Relaxed structures: B2NP

In B2NP, one P atom in 9 was replaced by Si or Ge. All runs used one cell of 36 atoms, in which the atoms and the lattice relaxed.

Si substituting for P in B2NP (P3m1), 1 in 9, relaxed in PBEsol (Quantum ESPRESSO):
{"group": "R3m", "cell": {"a": 8.589, "c": 14.673}, "sites": [["B", "3a", 0, 0, 0.322], ["B", "3a", 0, 0, 0.653], ["B", "3a", 0, 0, 0.9903], ["B", "9b", 0.221, 0.442, 0.5176], ["B", "9b", 0.2216, 0.4432, 0.179], ["B", "9b", 0.222, 0.444, 0.8475], ["B", "18c", 0.0021, 0.3347, 0.3224], ["N", "9b", 0.2214, 0.4429, 0.2866], ["N", "9b", 0.2215, 0.443, 0.6245], ["N", "9b", 0.222, 0.444, 0.9558], ["P", "3a", 0, 0, 0.1251], ["P", "3a", 0, 0, 0.4567], ["P", "18c", 0.0032, 0.3359, 0.4578], ["Si", "3a", 0, 0, 0.7879]]}

Ge substituting for P in B2NP (P3m1), 1 in 9, relaxed in PBEsol (Quantum ESPRESSO):
{"group": "R3m", "cell": {"a": 8.608, "c": 14.691}, "sites": [["B", "3a", 0, 0, 0.322], ["B", "3a", 0, 0, 0.651], ["B", "3a", 0, 0, 0.9906], ["B", "9b", 0.2192, 0.4384, 0.5183], ["B", "9b", 0.2216, 0.4432, 0.1788], ["B", "9b", 0.2219, 0.4438, 0.8474], ["B", "18c", 0.0023, 0.3347, 0.3226], ["Ge", "3a", 0, 0, 0.7863], ["N", "9b", 0.2213, 0.4425, 0.6248], ["N", "9b", 0.2215, 0.443, 0.2863], ["N", "9b", 0.222, 0.444, 0.9558], ["P", "3a", 0, 0, 0.1253], ["P", "3a", 0, 0, 0.4566], ["P", "18c", 0.0027, 0.3353, 0.458]]}
